Relaxed structures: YScCu2

In YScCu2, every Cu atom was replaced by Zn or Ag. Each began in the structure of YScCu2, and the atoms and the lattice relaxed within its symmetry.

YScCu2 (P4/mmm), relaxed in PBEsol (our DFT code):
{"group": "P4/mmm", "cell": {"a": 3.319, "c": 6.635}, "sites": [["Cu", "2h", 0.5, 0.5, 0.282], ["Sc", "1b", 0, 0, 0.5], ["Y", "1a", 0, 0, 0]]}

YScCu2 (P4/mmm), relaxed in LDA (VASP):
{"group": "P4/mmm", "cell": {"a": 3.278, "c": 6.561}, "sites": [["Cu", "2h", 0.5, 0.5, 0.2823], ["Sc", "1b", 0, 0, 0.5], ["Y", "1a", 0, 0, 0]]}

YScCu2 (P4/mmm), relaxed in r2SCAN+D3(BJ) (our DFT code):
{"group": "P4/mmm", "cell": {"a": 3.323, "c": 6.662}, "sites": [["Cu", "2h", 0.5, 0.5, 0.2834], ["Sc", "1b", 0, 0, 0.5], ["Y", "1a", 0, 0, 0]]}

YScCu2 (P4/mmm), relaxed in HSEsol (our DFT code):
{"group": "P4/mmm", "cell": {"a": 3.313, "c": 6.769}, "sites": [["Cu", "2h", 0.5, 0.5, 0.2835], ["Sc", "1b", 0, 0, 0.5], ["Y", "1a", 0, 0, 0]]}

YScCu2 (P4/mmm), relaxed in HSE06 (our DFT code):
{"group": "P4/mmm", "cell": {"a": 3.355, "c": 6.838}, "sites": [["Cu", "2h", 0.5, 0.5, 0.2823], ["Sc", "1b", 0, 0, 0.5], ["Y", "1a", 0, 0, 0]]}

YScZn2 (P4/mmm), relaxed in PBEsol (our DFT code):
{"group": "P4/mmm", "cell": {"a": 3.407, "c": 6.841}, "sites": [["Sc", "1b", 0, 0, 0.5], ["Y", "1a", 0, 0, 0], ["Zn", "2h", 0.5, 0.5, 0.279]]}

YScZn2 (P4/mmm), relaxed in LDA (VASP):
{"group": "P4/mmm", "cell": {"a": 3.363, "c": 6.763}, "sites": [["Sc", "1b", 0, 0, 0.5], ["Y", "1a", 0, 0, 0], ["Zn", "2h", 0.5, 0.5, 0.2797]]}

YScZn2 (P4/mmm), relaxed in r2SCAN+D3(BJ) (our DFT code):
{"group": "P4/mmm", "cell": {"a": 3.425, "c": 6.845}, "sites": [["Sc", "1b", 0, 0, 0.5], ["Y", "1a", 0, 0, 0], ["Zn", "2h", 0.5, 0.5, 0.28]]}

YScZn2 (P4/mmm), relaxed in HSEsol (our DFT code):
{"group": "P4/mmm", "cell": {"a": 3.417, "c": 6.923}, "sites": [["Sc", "1b", 0, 0, 0.5], ["Y", "1a", 0, 0, 0], ["Zn", "2h", 0.5, 0.5, 0.2771]]}

YScZn2 (P4/mmm), relaxed in HSE06 (our DFT code):
{"group": "P4/mmm", "cell": {"a": 3.458, "c": 6.997}, "sites": [["Sc", "1b", 0, 0, 0.5], ["Y", "1a", 0, 0, 0], ["Zn", "2h", 0.5, 0.5, 0.2764]]}

YScAg2 (P4/mmm), relaxed in PBEsol (our DFT code):
{"group": "P4/mmm", "cell": {"a": 3.479, "c": 6.989}, "sites": [["Ag", "2h", 0.5, 0.5, 0.276], ["Sc", "1b", 0, 0, 0.5], ["Y", "1a", 0, 0, 0]]}

YScAg2 (P4/mmm), relaxed in LDA (VASP):
{"group": "P4/mmm", "cell": {"a": 3.432, "c": 6.927}, "sites": [["Ag", "2h", 0.5, 0.5, 0.277], ["Sc", "1b", 0, 0, 0.5], ["Y", "1a", 0, 0, 0]]}

YScAg2 (P4/mmm), relaxed in r2SCAN+D3(BJ) (our DFT code):
{"group": "P4/mmm", "cell": {"a": 3.49, "c": 7.024}, "sites": [["Ag", "2h", 0.5, 0.5, 0.2762], ["Sc", "1b", 0, 0, 0.5], ["Y", "1a", 0, 0, 0]]}

YScAg2 (P4/mmm), relaxed in HSEsol (our DFT code):
{"group": "P4/mmm", "cell": {"a": 3.479, "c": 7.06}, "sites": [["Ag", "2h", 0.5, 0.5, 0.2763], ["Sc", "1b", 0, 0, 0.5], ["Y", "1a", 0, 0, 0]]}

YScAg2 (P4/mmm), relaxed in HSE06 (our DFT code):
{"group": "P4/mmm", "cell": {"a": 3.526, "c": 7.121}, "sites": [["Ag", "2h", 0.5, 0.5, 0.2747], ["Sc", "1b", 0, 0, 0.5], ["Y", "1a", 0, 0, 0]]}

YScAg2 (P4/mmm), held on the lattice of YScCu2, relaxed in r2SCAN (our DFT code):
{"group": "P4/mmm", "cell": {"a": 3.351, "c": 6.699}, "sites": [["Ag", "2h", 0.5, 0.5, 0.275], ["Sc", "1b", 0, 0, 0.5], ["Y", "1a", 0, 0, 0]]}

YScAg2 (P4/mmm), held on the lattice of YScCu2, relaxed in PBEsol (our DFT code):
{"group": "P4/mmm", "cell": {"a": 3.319, "c": 6.635}, "sites": [["Ag", "2h", 0.5, 0.5, 0.2745], ["Sc", "1b", 0, 0, 0.5], ["Y", "1a", 0, 0, 0]]}

YScAg2 (P4/mmm), held on the lattice of YScCu2, relaxed in LDA (VASP):
{"group": "P4/mmm", "cell": {"a": 3.278, "c": 6.561}, "sites": [["Ag", "2h", 0.5, 0.5, 0.275], ["Sc", "1b", 0, 0, 0.5], ["Y", "1a", 0, 0, 0]]}

YScAg2 (P4/mmm), held on the lattice of YScCu2, relaxed in r2SCAN+D3(BJ) (our DFT code):
{"group": "P4/mmm", "cell": {"a": 3.323, "c": 6.662}, "sites": [["Ag", "2h", 0.5, 0.5, 0.2751], ["Sc", "1b", 0, 0, 0.5], ["Y", "1a", 0, 0, 0]]}

YScAg2 (P4/mmm), held on the lattice of YScCu2, relaxed in HSEsol (our DFT code):
{"group": "P4/mmm", "cell": {"a": 3.313, "c": 6.768}, "sites": [["Ag", "2h", 0.5, 0.5, 0.2758], ["Sc", "1b", 0, 0, 0.5], ["Y", "1a", 0, 0, 0]]}

YScAg2 (P4/mmm), held on the lattice of YScCu2, relaxed in HSE06 (our DFT code):
{"group": "P4/mmm", "cell": {"a": 3.355, "c": 6.838}, "sites": [["Ag", "2h", 0.5, 0.5, 0.2747], ["Sc", "1b", 0, 0, 0.5], ["Y", "1a", 0, 0, 0]]}
